Relaxed structures: MgPd14Sb

In MgPd14Sb, one Pd atom in 28 (site 1 of 5) was replaced by Cd, In or Pt. All runs used one cell of 32 atoms, in which the atoms and the lattice relaxed.

MgPd14Sb (P4/mmm), relaxed in r2SCAN:
{"group": "P4/mmm", "cell": {"a": 5.598, "c": 7.79}, "sites": [["Mg", "1a", 0, 0, 0], ["Pd", "1b", 0, 0, 0.5], ["Pd", "1d", 0.5, 0.5, 0.5], ["Pd", "2e", 0, 0.5, 0.5], ["Pd", "2f", 0, 0.5, 0], ["Pd", "8r", 0.2495, 0.2495, 0.2495], ["Sb", "1c", 0.5, 0.5, 0]]}

MgPd14Sb (P4/mmm), relaxed in PBEsol:
{"group": "P4/mmm", "cell": {"a": 5.549, "c": 7.748}, "sites": [["Mg", "1a", 0, 0, 0], ["Pd", "1b", 0, 0, 0.5], ["Pd", "1d", 0.5, 0.5, 0.5], ["Pd", "2e", 0, 0.5, 0.5], ["Pd", "2f", 0, 0.5, 0], ["Pd", "8r", 0.2496, 0.2496, 0.2507], ["Sb", "1c", 0.5, 0.5, 0]]}

MgPd14Sb (P4/mmm), relaxed in r2SCAN+SOC:
{"group": "P4/mmm", "cell": {"a": 5.599, "c": 7.786}, "sites": [["Mg", "1a", 0, 0, 0], ["Pd", "1b", 0, 0, 0.5], ["Pd", "1d", 0.5, 0.5, 0.5], ["Pd", "2e", 0, 0.5, 0.5], ["Pd", "2f", 0, 0.5, 0], ["Pd", "8r", 0.2495, 0.2495, 0.2494], ["Sb", "1c", 0.5, 0.5, 0]]}

MgPd14Sb (P4/mmm), relaxed in HSE06:
{"group": "P4/mmm", "cell": {"a": 5.709, "c": 7.492}, "sites": [["Mg", "1a", 0, 0, 0], ["Pd", "1b", 0, 0, 0.5], ["Pd", "1d", 0.5, 0.5, 0.5], ["Pd", "2e", 0, 0.5, 0.5], ["Pd", "2f", 0, 0.5, 0], ["Pd", "8r", 0.2509, 0.2509, 0.2466], ["Sb", "1c", 0.5, 0.5, 0]]}

Cd substituting for Pd (site 1 of 5) in MgPd14Sb (P4/mmm), 1 in 28, relaxed in r2SCAN:
{"group": "I4/mmm", "cell": {"a": 7.96, "c": 15.541}, "sites": [["Cd", "2a", 0, 0, 0], ["Mg", "4e", 0, 0, 0.2495], ["Pd", "2b", 0, 0, 0.5], ["Pd", "4c", 0, 0.5, 0], ["Pd", "8f", 0.25, 0.25, 0.25], ["Pd", "8h", 0.248, 0.248, 0.5], ["Pd", "16n", 0, 0.2491, 0.3746], ["Pd", "16n", 0, 0.2518, 0.1252], ["Sb", "4d", 0, 0.5, 0.25]]}

Cd substituting for Pd (site 1 of 5) in MgPd14Sb (P4/mmm), 1 in 28, relaxed in PBEsol:
{"group": "I4/mmm", "cell": {"a": 7.878, "c": 15.508}, "sites": [["Cd", "2a", 0, 0, 0], ["Mg", "4e", 0, 0, 0.2495], ["Pd", "2b", 0, 0, 0.5], ["Pd", "4c", 0, 0.5, 0], ["Pd", "8f", 0.25, 0.25, 0.25], ["Pd", "8h", 0.2479, 0.2479, 0.5], ["Pd", "16n", 0, 0.2491, 0.3753], ["Pd", "16n", 0, 0.2522, 0.1247], ["Sb", "4d", 0, 0.5, 0.25]]}

Cd substituting for Pd (site 1 of 5) in MgPd14Sb (P4/mmm), 1 in 28, relaxed in r2SCAN+SOC:
{"group": "I4/mmm", "cell": {"a": 7.951, "c": 15.572}, "sites": [["Cd", "2a", 0, 0, 0], ["Mg", "4e", 0, 0, 0.2495], ["Pd", "2b", 0, 0, 0.5], ["Pd", "4c", 0, 0.5, 0], ["Pd", "8f", 0.25, 0.25, 0.25], ["Pd", "8h", 0.2475, 0.2475, 0.5], ["Pd", "16n", 0, 0.2493, 0.3745], ["Pd", "16n", 0, 0.2516, 0.1251], ["Sb", "4d", 0, 0.5, 0.25]]}

Cd substituting for Pd (site 1 of 5) in MgPd14Sb (P4/mmm), 1 in 28, relaxed in HSE06:
{"group": "I4/mmm", "cell": {"a": 8.052, "c": 15.196}, "sites": [["Cd", "2a", 0, 0, 0], ["Mg", "4e", 0, 0, 0.2497], ["Pd", "2b", 0, 0, 0.5], ["Pd", "4c", 0, 0.5, 0], ["Pd", "8f", 0.25, 0.25, 0.25], ["Pd", "8h", 0.2479, 0.2479, 0.5], ["Pd", "16n", 0, 0.2506, 0.3732], ["Pd", "16n", 0, 0.2525, 0.1263], ["Sb", "4d", 0, 0.5, 0.25]]}

In substituting for Pd (site 1 of 5) in MgPd14Sb (P4/mmm), 1 in 28, relaxed in r2SCAN:
{"group": "I4/mmm", "cell": {"a": 7.945, "c": 15.619}, "sites": [["In", "2a", 0, 0, 0], ["Mg", "4e", 0, 0, 0.2502], ["Pd", "2b", 0, 0, 0.5], ["Pd", "4c", 0, 0.5, 0], ["Pd", "8f", 0.25, 0.25, 0.25], ["Pd", "8h", 0.2487, 0.2487, 0.5], ["Pd", "16n", 0, 0.2493, 0.3747], ["Pd", "16n", 0, 0.2511, 0.125], ["Sb", "4d", 0, 0.5, 0.25]]}

In substituting for Pd (site 1 of 5) in MgPd14Sb (P4/mmm), 1 in 28, relaxed in PBEsol:
{"group": "I4/mmm", "cell": {"a": 7.867, "c": 15.58}, "sites": [["In", "2a", 0, 0, 0], ["Mg", "4e", 0, 0, 0.25], ["Pd", "2b", 0, 0, 0.5], ["Pd", "4c", 0, 0.5, 0], ["Pd", "8f", 0.25, 0.25, 0.25], ["Pd", "8h", 0.2483, 0.2483, 0.5], ["Pd", "16n", 0, 0.2493, 0.3753], ["Pd", "16n", 0, 0.2518, 0.1245], ["Sb", "4d", 0, 0.5, 0.25]]}

In substituting for Pd (site 1 of 5) in MgPd14Sb (P4/mmm), 1 in 28, relaxed in r2SCAN+SOC:
{"group": "I4/mmm", "cell": {"a": 7.942, "c": 15.625}, "sites": [["In", "2a", 0, 0, 0], ["Mg", "4e", 0, 0, 0.2502], ["Pd", "2b", 0, 0, 0.5], ["Pd", "4c", 0, 0.5, 0], ["Pd", "8f", 0.25, 0.25, 0.25], ["Pd", "8h", 0.2483, 0.2483, 0.5], ["Pd", "16n", 0, 0.2494, 0.3746], ["Pd", "16n", 0, 0.2509, 0.1249], ["Sb", "4d", 0, 0.5, 0.25]]}

In substituting for Pd (site 1 of 5) in MgPd14Sb (P4/mmm), 1 in 28, relaxed in HSE06:
{"group": "I4/mmm", "cell": {"a": 8.016, "c": 15.342}, "sites": [["In", "2a", 0, 0, 0], ["Mg", "4e", 0, 0, 0.2507], ["Pd", "2b", 0, 0, 0.5], ["Pd", "4c", 0, 0.5, 0], ["Pd", "8f", 0.25, 0.25, 0.25], ["Pd", "8h", 0.2488, 0.2488, 0.5], ["Pd", "16n", 0, 0.2507, 0.3735], ["Pd", "16n", 0, 0.2511, 0.1257], ["Sb", "4d", 0, 0.5, 0.25]]}

Pt substituting for Pd (site 1 of 5) in MgPd14Sb (P4/mmm), 1 in 28, relaxed in r2SCAN:
{"group": "I4/mmm", "cell": {"a": 7.911, "c": 15.607}, "sites": [["Mg", "4e", 0, 0, 0.2505], ["Pd", "2b", 0, 0, 0.5], ["Pd", "4c", 0, 0.5, 0], ["Pd", "8f", 0.25, 0.25, 0.25], ["Pd", "8h", 0.2487, 0.2487, 0], ["Pd", "16n", 0, 0.249, 0.375], ["Pd", "16n", 0, 0.2494, 0.1256], ["Pt", "2a", 0, 0, 0], ["Sb", "4d", 0, 0.5, 0.25]]}

Pt substituting for Pd (site 1 of 5) in MgPd14Sb (P4/mmm), 1 in 28, relaxed in PBEsol:
{"group": "I4/mmm", "cell": {"a": 7.845, "c": 15.515}, "sites": [["Mg", "4e", 0, 0, 0.2504], ["Pd", "2b", 0, 0, 0.5], ["Pd", "4c", 0, 0.5, 0], ["Pd", "8f", 0.25, 0.25, 0.25], ["Pd", "8h", 0.249, 0.249, 0], ["Pd", "16n", 0, 0.2492, 0.3755], ["Pd", "16n", 0, 0.2495, 0.1249], ["Pt", "2a", 0, 0, 0], ["Sb", "4d", 0, 0.5, 0.25]]}

Pt substituting for Pd (site 1 of 5) in MgPd14Sb (P4/mmm), 1 in 28, relaxed in r2SCAN+SOC:
{"group": "I4/mmm", "cell": {"a": 7.91, "c": 15.606}, "sites": [["Mg", "4e", 0, 0, 0.2504], ["Pd", "2b", 0, 0, 0.5], ["Pd", "4c", 0, 0.5, 0], ["Pd", "8f", 0.25, 0.25, 0.25], ["Pd", "8h", 0.2487, 0.2487, 0], ["Pd", "16n", 0, 0.2491, 0.3749], ["Pd", "16n", 0, 0.2492, 0.1254], ["Pt", "2a", 0, 0, 0], ["Sb", "4d", 0, 0.5, 0.25]]}

Pt substituting for Pd (site 1 of 5) in MgPd14Sb (P4/mmm), 1 in 28, relaxed in HSE06:
{"group": "I4/mmm", "cell": {"a": 8.007, "c": 15.222}, "sites": [["Mg", "4e", 0, 0, 0.2507], ["Pd", "2b", 0, 0, 0.5], ["Pd", "4c", 0, 0.5, 0], ["Pd", "8f", 0.25, 0.25, 0.25], ["Pd", "8h", 0.2477, 0.2477, 0], ["Pd", "16n", 0, 0.2502, 0.1271], ["Pd", "16n", 0, 0.2504, 0.3736], ["Pt", "2a", 0, 0, 0], ["Sb", "4d", 0, 0.5, 0.25]]}
